Relaxed structures: Ti5Ge2Sb

One point defect at a time was put into Ti5Ge2Sb: Sb-on-Ge antisite; Sb vacancy. The perfect cell has 32 atoms. Its lattice was held, and the atoms relaxed.

Ti5Ge2Sb (I4/mcm), relaxed in PBEsol:
{"group": "I4/mcm", "cell": {"a": 6.666, "c": 11.862}, "sites": [["Ge", "8h", 0.1399, 0.3601, 0], ["Sb", "4a", 0, 0, 0.25], ["Ti", "4c", 0, 0, 0], ["Ti", "16l", 0.1583, 0.3417, 0.3514]]}

A neutral Sb-on-Ge antisite in Ti5Ge2Sb (I4/mcm), 32-atom cell, relaxed in r2SCAN:
{"group": "Cmm2", "cell": {"a": 9.487, "b": 12.003, "c": 9.487}, "sites": [["Ge", "2a", 0, 0, 0.61], ["Ge", "2a", 0, 0, 0.8866], ["Ge", "2b", 0, 0.5, 0.397], ["Ge", "4d", 0.1394, 0, 0.2494], ["Ge", "4d", 0.1407, 0.5, 0.7489], ["Sb", "2b", 0, 0.5, 0.1055], ["Sb", "4c", 0.25, 0.25, 0.0016], ["Sb", "4c", 0.25, 0.25, 0.5032], ["Ti", "4d", 0.2436, 0, 0.9967], ["Ti", "4d", 0.2492, 0, 0.4994], ["Ti", "4e", 0, 0.1476, 0.0898], ["Ti", "4e", 0, 0.1486, 0.4084], ["Ti", "4e", 0, 0.3435, 0.8962], ["Ti", "4e", 0, 0.35, 0.5929], ["Ti", "8f", 0.1584, 0.1487, 0.7514], ["Ti", "8f", 0.1607, 0.3491, 0.2556]]}

A neutral Sb-on-Ge antisite in Ti5Ge2Sb (I4/mcm), 32-atom cell, relaxed in PBEsol:
{"group": "Cmm2", "cell": {"a": 9.427, "b": 11.862, "c": 9.427}, "sites": [["Ge", "2a", 0, 0, 0.6098], ["Ge", "2a", 0, 0, 0.8868], ["Ge", "2b", 0, 0.5, 0.3969], ["Ge", "4d", 0.1397, 0, 0.2494], ["Ge", "4d", 0.1407, 0.5, 0.749], ["Sb", "2b", 0, 0.5, 0.1053], ["Sb", "4c", 0.25, 0.25, 0.0016], ["Sb", "4c", 0.25, 0.25, 0.5033], ["Ti", "4d", 0.2437, 0, 0.9967], ["Ti", "4d", 0.2492, 0, 0.4994], ["Ti", "4e", 0, 0.1479, 0.0902], ["Ti", "4e", 0, 0.149, 0.4082], ["Ti", "4e", 0, 0.3431, 0.8962], ["Ti", "4e", 0, 0.3497, 0.5931], ["Ti", "8f", 0.1582, 0.1491, 0.7514], ["Ti", "8f", 0.1604, 0.3488, 0.2555]]}

A neutral Sb vacancy in Ti5Ge2Sb (I4/mcm), 32-atom cell, relaxed in r2SCAN:
{"group": "C222", "cell": {"a": 9.487, "b": 12.003, "c": 9.487}, "sites": [["Ge", "4k", 0.25, 0.25, 0.6116], ["Ge", "4k", 0.25, 0.25, 0.894], ["Ge", "8l", 0.109, 0.2488, 0.2481], ["Sb", "2a", 0, 0, 0], ["Sb", "2c", 0, 0.5, 0.5], ["Sb", "2d", 0, 0, 0.5], ["Ti", "4g", 0, 0.2472, 0], ["Ti", "4h", 0, 0.2504, 0.5], ["Ti", "8l", 0.0911, 0.4007, 0.7533], ["Ti", "8l", 0.095, 0.1, 0.7507], ["Ti", "8l", 0.246, 0.403, 0.0927], ["Ti", "8l", 0.2495, 0.3984, 0.4062]]}

A neutral Sb vacancy in Ti5Ge2Sb (I4/mcm), 32-atom cell, relaxed in PBEsol:
{"group": "C222", "cell": {"a": 9.427, "b": 11.862, "c": 9.427}, "sites": [["Ge", "4k", 0.25, 0.25, 0.6117], ["Ge", "4k", 0.25, 0.25, 0.8941], ["Ge", "8l", 0.109, 0.2492, 0.2482], ["Sb", "2a", 0, 0, 0], ["Sb", "2c", 0, 0.5, 0.5], ["Sb", "2d", 0, 0, 0.5], ["Ti", "4g", 0, 0.2485, 0], ["Ti", "4h", 0, 0.2505, 0.5], ["Ti", "8l", 0.0917, 0.4015, 0.7539], ["Ti", "8l", 0.0947, 0.0999, 0.7507], ["Ti", "8l", 0.246, 0.4037, 0.0931], ["Ti", "8l", 0.2498, 0.3983, 0.4066]]}
